Relaxed structures: SrAl4O7

In SrAl4O7, one Al atom in 8 (site 2 of 2) was replaced by Sc, Hf or Ta. All runs used one cell of 24 atoms, in which the atoms and the lattice relaxed.

SrAl4O7 (C2/c), relaxed in vdW-DF3-opt1 (Quantum ESPRESSO):
{"group": "C2/c", "cell": {"a": 13.082, "b": 9.038, "c": 5.553, "beta": 106.2}, "sites": [["Al", "8f", 0.121, 0.4405, 0.7612], ["Al", "8f", 0.168, 0.0872, 0.7951], ["O", "4e", 0, 0.4721, 0.25], ["O", "8f", 0.1179, 0.0404, 0.048], ["O", "8f", 0.1238, 0.2588, 0.6636], ["O", "8f", 0.1903, 0.4431, 0.0945], ["Sr", "4e", 0, 0.1888, 0.25]]}

Sc substituting for Al (site 2 of 2) in SrAl4O7 (C2/c), 1 in 8, relaxed in HSE06 (our DFT code):
24
Lattice="-1.5676 -0.0043 5.3662 6.6846 -4.6568 0.063 6.5561 4.4705 0.0176" pbc="T T T"
O 1.456 -0.549 0.306
O 9.024 0.415 0.535
O 7.956 -2.192 0.843
Al 10.696 0.622 1.138
Al 4.707 -0.646 1.306
Al 7.819 -0.576 1.417
O 6.248 0.175 1.36
Sr 6.099 2.712 1.408
Sc 1.769 0.815 1.645
O 4.581 -2.301 1.77
O 3.618 0.373 2.264
O 10.897 -0.515 2.469
O 0.595 0.315 3.1
O 8.208 -0.623 3.21
O 7.254 2.065 3.596
Al 9.885 -0.96 3.83
Al 3.905 0.467 4.029
Sr 5.43 -2.911 4.054
O 5.477 -0.286 4.109
Al 7.063 0.435 4.13
Al 0.971 -0.871 4.339
O 3.593 2.13 4.424
O 2.672 -0.534 4.915
O 10.153 0.153 5.164

Sc substituting for Al (site 2 of 2) in SrAl4O7 (C2/c), 1 in 8, relaxed in PBEsol (our DFT code):
24
Lattice="-1.5837 -0.004 5.3545 6.6878 -4.6558 0.0434 6.5585 4.4683 -0.0012" pbc="T T T"
O 1.439 -0.543 0.301
O 9.031 0.428 0.495
O 7.957 -2.198 0.795
Al 10.706 0.626 1.104
Al 4.704 -0.638 1.315
O 6.246 0.204 1.327
Al 7.817 -0.573 1.363
Sr 6.096 2.732 1.387
Sc 1.762 0.819 1.639
O 4.585 -2.299 1.782
O 3.609 0.393 2.261
O 10.913 -0.527 2.431
O 0.57 0.318 3.076
O 8.207 -0.635 3.162
O 7.232 2.065 3.537
Al 9.885 -0.968 3.79
Sr 5.424 -2.933 4.028
Al 3.898 0.459 4.036
O 5.47 -0.325 4.077
Al 7.052 0.427 4.071
Al 0.95 -0.873 4.323
O 3.59 2.129 4.437
O 2.651 -0.546 4.904
O 10.161 0.162 5.12

Sc substituting for Al (site 2 of 2) in SrAl4O7 (C2/c), 1 in 8, relaxed in r2SCAN (our DFT code):
24
Lattice="-1.5642 -0.0024 5.3692 6.6822 -4.6621 0.0648 6.5441 4.4619 0.0198" pbc="T T T"
O 1.449 -0.552 0.297
O 9.012 0.415 0.546
O 7.954 -2.191 0.839
Al 10.685 0.614 1.147
Al 4.704 -0.647 1.301
Al 7.813 -0.581 1.432
O 6.245 0.171 1.361
Sr 6.081 2.704 1.417
Sc 1.768 0.816 1.64
O 4.578 -2.3 1.775
O 3.623 0.382 2.259
O 10.884 -0.523 2.48
O 0.59 0.309 3.094
O 8.197 -0.641 3.225
O 7.252 2.05 3.596
Al 9.875 -0.974 3.843
Al 3.902 0.461 4.026
Sr 5.428 -2.913 4.057
O 5.471 -0.296 4.109
Al 7.056 0.424 4.143
Al 0.972 -0.875 4.337
O 3.588 2.122 4.434
O 2.672 -0.542 4.912
O 10.144 0.14 5.178

Hf substituting for Al (site 2 of 2) in SrAl4O7 (C2/c), 1 in 8, spin-polarized, relaxed in HSE06 (our DFT code):
24
Lattice="-1.5728 -0.0096 5.3799 6.7974 -4.7629 0.0937 6.538 4.3887 0.0024" pbc="T T T"
O 1.563 -0.427 0.363
O 9.095 0.238 0.518
O 7.74 -2.32 0.881
Al 10.787 0.397 1.103
Al 4.769 -0.768 1.326
Al 7.838 -0.667 1.415
O 6.278 0.125 1.36
Sr 6.07 2.651 1.364
O 4.682 -2.433 1.725
Hf 1.822 0.974 1.745
O 3.606 0.12 2.325
O 11.072 -0.63 2.509
O 8.274 -0.662 3.185
O 0.687 0.408 3.208
Al 9.955 -1.247 3.74
O 7.212 2.014 3.65
Sr 5.394 -3.05 4.046
O 5.548 -0.412 4.114
Al 3.981 0.347 4.069
Al 7.12 0.346 4.13
Al 1.03 -0.863 4.402
O 3.699 2.018 4.435
O 2.729 -0.622 4.958
O 10.199 -0.143 5.141

Hf substituting for Al (site 2 of 2) in SrAl4O7 (C2/c), 1 in 8, spin-polarized, relaxed in PBEsol (our DFT code):
24
Lattice="-1.5872 -0.0056 5.3721 6.7937 -4.7645 0.0707 6.5368 4.3932 -0.0122" pbc="T T T"
O 1.54 -0.436 0.364
O 9.098 0.26 0.475
O 7.743 -2.323 0.847
Al 10.791 0.408 1.073
Al 4.761 -0.76 1.334
O 6.272 0.151 1.318
Al 7.836 -0.656 1.363
Sr 6.062 2.668 1.35
O 4.683 -2.43 1.742
Hf 1.799 0.962 1.736
O 3.587 0.146 2.317
O 11.076 -0.644 2.472
O 8.274 -0.658 3.138
O 0.657 0.419 3.199
O 7.176 2.024 3.587
Al 9.948 -1.242 3.713
Sr 5.391 -3.059 4.023
O 5.536 -0.444 4.076
Al 3.969 0.346 4.079
Al 7.104 0.35 4.073
Al 1.006 -0.868 4.389
O 3.694 2.026 4.445
O 2.707 -0.637 4.948
O 10.207 -0.124 5.106

Hf substituting for Al (site 2 of 2) in SrAl4O7 (C2/c), 1 in 8, spin-polarized, relaxed in r2SCAN (our DFT code):
24
Lattice="-1.5684 -0.0068 5.3858 6.7865 -4.771 0.0936 6.5175 4.382 0.004" pbc="T T T"
O 1.549 -0.423 0.353
O 9.075 0.235 0.525
O 7.714 -2.322 0.889
Al 10.767 0.387 1.11
Al 4.757 -0.772 1.323
Al 7.819 -0.67 1.424
O 6.262 0.127 1.365
Sr 6.05 2.648 1.368
O 4.683 -2.436 1.727
Hf 1.814 0.975 1.738
O 3.59 0.105 2.325
O 11.049 -0.641 2.518
O 8.256 -0.677 3.195
O 0.687 0.414 3.212
O 7.194 2.005 3.649
Al 9.936 -1.258 3.75
Sr 5.394 -3.049 4.053
O 5.536 -0.424 4.121
Al 3.97 0.336 4.066
Al 7.106 0.339 4.141
Al 1.027 -0.863 4.402
O 3.686 2.008 4.43
O 2.724 -0.632 4.961
O 10.182 -0.162 5.156

Ta substituting for Al (site 2 of 2) in SrAl4O7 (C2/c), 1 in 8, relaxed in HSE06 (our DFT code):
24
Lattice="-1.553 0.0491 5.4688 6.7361 -4.7115 0.0512 6.4503 4.2954 0.0479" pbc="T T T"
O 1.595 -0.381 0.26
O 8.978 0.146 0.506
O 7.486 -2.383 1
Al 10.665 0.34 1.129
Sr 5.997 2.587 1.327
Al 4.666 -0.777 1.352
O 6.18 0.106 1.447
Al 7.726 -0.7 1.469
Ta 1.654 0.861 1.727
O 4.578 -2.427 1.789
O 3.414 0.007 2.365
O 10.947 -0.706 2.523
O 8.197 -0.655 3.229
O 1.008 0.792 3.509
O 7.153 2.057 3.707
Al 9.858 -1.193 3.822
Sr 5.414 -2.955 4.066
Al 3.895 0.349 4.073
O 5.478 -0.378 4.165
Al 7.05 0.382 4.191
Al 1.116 -0.74 4.423
O 3.693 2.017 4.46
O 2.774 -0.651 5.06
O 10.081 -0.103 5.217

Ta substituting for Al (site 2 of 2) in SrAl4O7 (C2/c), 1 in 8, relaxed in PBEsol (our DFT code):
24
Lattice="-1.5715 0.0475 5.4493 6.741 -4.7188 0.0312 6.448 4.2919 0.024" pbc="T T T"
O 1.573 -0.358 0.257
O 8.986 0.149 0.457
O 7.456 -2.403 0.967
Al 10.677 0.329 1.087
Al 4.666 -0.778 1.348
Sr 5.993 2.596 1.308
Al 7.73 -0.708 1.411
O 6.182 0.121 1.408
Ta 1.652 0.878 1.729
O 4.57 -2.43 1.796
O 3.398 0.026 2.342
O 10.982 -0.716 2.489
O 8.199 -0.652 3.172
O 0.987 0.82 3.497
O 7.098 2.059 3.64
Al 9.854 -1.23 3.759
Sr 5.396 -2.991 4.037
O 5.467 -0.432 4.12
Al 3.891 0.332 4.068
Al 7.032 0.372 4.12
Al 1.082 -0.741 4.394
O 3.706 2.005 4.461
O 2.747 -0.677 5.029
O 10.086 -0.124 5.161

Ta substituting for Al (site 2 of 2) in SrAl4O7 (C2/c), 1 in 8, relaxed in r2SCAN (our DFT code):
24
Lattice="-1.5464 0.0555 5.4681 6.7268 -4.722 0.0513 6.4324 4.2921 0.0556" pbc="T T T"
O 1.573 -0.377 0.245
O 8.961 0.14 0.516
O 7.453 -2.392 1.011
Al 10.647 0.333 1.142
Al 4.655 -0.781 1.348
Sr 5.972 2.578 1.339
Al 7.711 -0.71 1.479
O 6.168 0.101 1.45
Ta 1.655 0.862 1.715
O 4.565 -2.427 1.794
O 3.406 0.006 2.364
O 10.938 -0.705 2.542
O 8.185 -0.667 3.24
O 1.016 0.801 3.505
O 7.136 2.052 3.706
Al 9.847 -1.199 3.836
Sr 5.42 -2.956 4.065
Al 3.891 0.345 4.072
O 5.471 -0.387 4.169
Al 7.042 0.377 4.2
Al 1.111 -0.737 4.412
O 3.693 2.014 4.459
O 2.767 -0.654 5.057
O 10.071 -0.111 5.233

Ta substituting for Al (site 2 of 2) in SrAl4O7 (C2/c), 1 in 8, relaxed in vdW-DF3-opt1 (Quantum ESPRESSO):
24
Lattice="-1.5586 0.0572 5.4652 6.7412 -4.7292 0.0389 6.438 4.287 0.0441" pbc="T T T"
O 1.554 -0.369 0.244
O 8.98 0.145 0.483
O 7.437 -2.411 0.988
Al 10.673 0.321 1.12
Sr 5.988 2.584 1.33
Al 4.659 -0.785 1.354
Al 7.722 -0.716 1.44
O 6.175 0.117 1.428
Ta 1.654 0.871 1.723
O 4.565 -2.434 1.825
O 3.399 0.024 2.357
O 10.984 -0.736 2.519
O 8.201 -0.669 3.206
O 1.011 0.843 3.515
O 7.103 2.057 3.654
Al 9.861 -1.226 3.806
Sr 5.424 -2.981 4.059
O 5.474 -0.431 4.149
Al 3.895 0.332 4.085
Al 7.043 0.372 4.157
Al 1.089 -0.734 4.397
O 3.704 2.007 4.488
O 2.754 -0.686 5.048
O 10.096 -0.114 5.203
